Relaxed structures: Ti4CoAl7

In Ti4CoAl7, every Ti atom was replaced by Ta or W. Each began in the structure of Ti4CoAl7, and the atoms and the lattice relaxed within its symmetry.

W4CoAl7 (Imm2), held on the lattice of Ti4CoAl7, relaxed in PBE (VASP):
{"group": "Imm2", "cell": {"a": 3.885, "b": 3.916, "c": 24.246}, "sites": [["Al", "2a", 0, 0, 0.0047], ["Al", "2a", 0, 0, 0.3359], ["Al", "2a", 0, 0, 0.5029], ["Al", "2b", 0, 0.5, 0.2429], ["Al", "2b", 0, 0.5, 0.412], ["Al", "2b", 0, 0.5, 0.5898], ["Al", "2b", 0, 0.5, 0.7414], ["Co", "2a", 0, 0, 0.1689], ["W", "2a", 0, 0, 0.6643], ["W", "2a", 0, 0, 0.8242], ["W", "2b", 0, 0.5, 0.0884], ["W", "2b", 0, 0.5, 0.9244]]}
